Monoclinic TaSi5C5Sn from first principles

TaSi5C5Sn was built from GeSi5C5Sn (Cm; itself made from SiC by substitution) by replacing Ge by Ta.

PBEsol: plane-wave DFT (VASP), gave the structure
MACE-MPA-0: machine-learned potential, relaxed for itself

Computing times, on virtual CPUs of a shared server
Method | k-points | One run
PBEsol (VASP) | 10×10×4 | 4.9 min on 2 CPUs
MACE-MPA-0 | n/a | under 1 s on 1 CPU
One run is the wall time to compute the 12-atom cell from scratch, at fixed geometry with those k-points, plus any analysis of its bands, orbitals and charges, which differs between methods.

An atom moved by 1.1 Å as the cell relaxed, so its bonds may not be those that it was built with. The cell's proportions changed by 43% as it relaxed. The density of states is a broadened average over interpolated bands, and can be 20% or more from the value at the Fermi level itself. The formation energy's elemental references include diamond-cubic C.

data_TaSi5C5Sn
_symmetry_space_group_name_H-M 'Cm'
_symmetry_Int_Tables_number 8
_cell_length_a 14.672
_cell_length_b 3.113
_cell_length_c 7.692
_cell_angle_alpha 90
_cell_angle_beta 119.97
_cell_angle_gamma 90
loop_
_atom_site_label
_atom_site_fract_x
_atom_site_fract_y
_atom_site_fract_z
C1 0.2641 0 0.4057
C2 0.3107 0 0.0458
C3 0.5937 0 0.9007
C4 0.6753 0 0.6412
C5 0.9501 0 0.4635
Si1 0.3716 0 0.3371
Si2 0.7252 0 0.9216
Si3 0.4083 0 0.953
Si4 0.0916 0 0.5376
Si5 0.78 0 0.5597
Ta1 0.9873 0 0.7832
Sn1 0.092 0 0.2008

At 0 K, MACE-MPA-0 finds no imaginary vibration in a supercell of 48 atoms. In PBEsol it is unstable against its elements.

Method | Formation energy (eV/atom) | Volume per atom (Å³) | Bulk modulus (GPa) | Density of states within 0.4 eV of E_F (states/eV per atom)
PBEsol | 0.167 | 12.68 | n/a | 0.19
MACE-MPA-0 | 0.137 | 12.74 | 158 | n/a

It has no band gap in PBEsol.